Relaxed structures: AuSeCl

In AuSeCl, a fraction x of the Cl atoms was replaced by Br. Every composition used one cell of 12 atoms with 4 of these sites, and the atoms and the lattice relaxed.

Au4Se4BrCl3 (P1), relaxed in rVV10:
12
Lattice="1.3594 -5.9784 0.016 -4.4348 -3.1633 -4.9134 5.7428 2.5663 -4.6613" pbc="T T T"
Se 2.624 -4.194 -8.722
Br 2.956 -0.907 -7.779
Cl -0.213 -2.959 -6.527
Se 1.39 -5.678 -5.638
Au -0.866 -6.219 -4.863
Au 1.327 -3.276 -4.771
Au 3.533 -0.356 -4.687
Se 1.27 -0.872 -3.894
Cl 2.871 -3.598 -3.022
Cl -0.243 -5.675 -1.754
Se 0.036 -2.42 -0.875
Au 1.346 -5.989 -0.025

Au4Se4BrCl3 (P1), relaxed in HSE06+D3(BJ):
12
Lattice="1.3048 -5.8108 -0.0378 -4.3633 -3.1437 -4.8907 5.6087 2.4735 -4.5554" pbc="T T T"
Se 2.509 -4.169 -8.65
Br 2.877 -0.962 -7.729
Cl -0.251 -2.924 -6.42
Se 1.327 -5.558 -5.597
Au -0.888 -6.098 -4.858
Au 1.271 -3.232 -4.736
Au 3.434 -0.382 -4.621
Se 1.215 -0.906 -3.868
Cl 2.798 -3.544 -3.059
Cl -0.281 -5.524 -1.726
Se 0.03 -2.34 -0.864
Au 1.291 -5.817 -0.071

Au2Se2BrCl (P1), relaxed in r2SCAN+D3(BJ):
12
Lattice="1.3511 -5.892 -0.0072 -4.3413 -3.1216 -4.9806 5.6439 2.497 -4.721" pbc="T T T"
Se 2.588 -4.169 -8.874
Br 2.893 -0.913 -7.912
Cl -0.222 -2.963 -6.603
Se 1.374 -5.616 -5.704
Au -0.836 -6.135 -4.92
Au 1.309 -3.256 -4.881
Au 3.481 -0.38 -4.787
Se 1.261 -0.91 -4.019
Br 2.917 -3.547 -3.065
Cl -0.198 -5.597 -1.756
Se 0.047 -2.357 -0.85
Au 1.334 -5.89 -0.034

Au2Se2BrCl (P1), relaxed in rVV10:
12
Lattice="1.3661 -5.994 -0.0115 -4.4523 -3.1937 -4.9769 5.7317 2.5425 -4.6606" pbc="T T T"
Se 2.58 -4.254 -8.782
Br 2.914 -0.955 -7.823
Cl -0.271 -3.008 -6.603
Se 1.369 -5.727 -5.704
Au -0.884 -6.254 -4.898
Au 1.304 -3.321 -4.856
Au 3.525 -0.389 -4.734
Se 1.258 -0.932 -3.957
Br 2.957 -3.627 -3.01
Cl -0.228 -5.679 -1.79
Se 0.046 -2.404 -0.879
Au 1.347 -5.993 -0.043

Au2Se2BrCl (P1), relaxed in HSE06+D3(BJ):
12
Lattice="1.3169 -5.8215 -0.0524 -4.374 -3.1552 -4.9441 5.5908 2.4513 -4.5576" pbc="T T T"
Se 2.467 -4.208 -8.697
Br 2.831 -0.994 -7.764
Cl -0.303 -2.965 -6.481
Se 1.311 -5.592 -5.646
Au -0.901 -6.118 -4.882
Au 1.249 -3.261 -4.804
Au 3.423 -0.404 -4.662
Se 1.201 -0.945 -3.92
Br 2.882 -3.553 -3.04
Cl -0.252 -5.524 -1.756
Se 0.045 -2.329 -0.869
Au 1.299 -5.819 -0.079

Au4Se4Br3Cl (P1), relaxed in rVV10:
12
Lattice="1.376 -6.0104 -0.0306 -4.4771 -3.2169 -5.0463 5.7187 2.5224 -4.6609" pbc="T T T"
Se 2.573 -4.319 -8.877
Br 2.93 -0.998 -7.867
Br -0.323 -3.043 -6.699
Se 1.386 -5.733 -5.741
Au -0.888 -6.295 -5.006
Au 1.318 -3.345 -4.834
Au 3.51 -0.411 -4.739
Se 1.241 -0.941 -3.966
Cl 2.883 -3.662 -3.076
Br -0.3 -5.718 -1.87
Se 0.057 -2.404 -0.88
Au 0.009 -0.009 -0.004

Au4Se4Br3Cl (P1), relaxed in HSE06+D3(BJ):
12
Lattice="1.3316 -5.8318 -0.0602 -4.3904 -3.1602 -5.0003 5.5752 2.4326 -4.5625" pbc="T T T"
Se 2.468 -4.242 -8.772
Br 2.842 -1.008 -7.799
Br -0.343 -2.985 -6.57
Se 1.339 -5.59 -5.671
Au -0.891 -6.138 -4.964
Au 1.269 -3.276 -4.782
Au 3.414 -0.423 -4.664
Se 1.189 -0.946 -3.926
Cl 2.806 -3.576 -3.091
Br -0.32 -5.559 -1.82
Se 0.061 -2.329 -0.865
Au 0.006 -0.006 -0.003

AuSeBr (P-1), relaxed in r2SCAN+D3(BJ):
{"group": "P-1", "cell": {"a": 5.566, "b": 5.689, "c": 6.078, "alpha": 75.51, "beta": 62.79, "gamma": 87.25}, "sites": [["Au", "1a", 0, 0, 0], ["Au", "1g", 0, 0.5, 0.5], ["Br", "2i", 0.3613, 0.3096, 0.8799], ["Se", "2i", 0.1665, 0.1005, 0.5267]]}

AuSeBr (P-1), relaxed in rVV10:
{"group": "P-1", "cell": {"a": 5.538, "b": 5.801, "c": 6.101, "alpha": 101.53, "beta": 116.05, "gamma": 93.21}, "sites": [["Au", "1a", 0, 0, 0], ["Au", "1h", 0.5, 0.5, 0.5], ["Br", "2i", 0.2484, 0.6885, 0.8802], ["Se", "2i", 0.3026, 0.0996, 0.4757]]}

AuSeBr (P-1), relaxed in HSE06+D3(BJ):
{"group": "P-1", "cell": {"a": 5.412, "b": 5.659, "c": 5.994, "alpha": 75.74, "beta": 63.17, "gamma": 86.61}, "sites": [["Au", "1a", 0, 0, 0], ["Au", "1g", 0, 0.5, 0.5], ["Br", "2i", 0.358, 0.3112, 0.885], ["Se", "2i", 0.1709, 0.0969, 0.526]]}
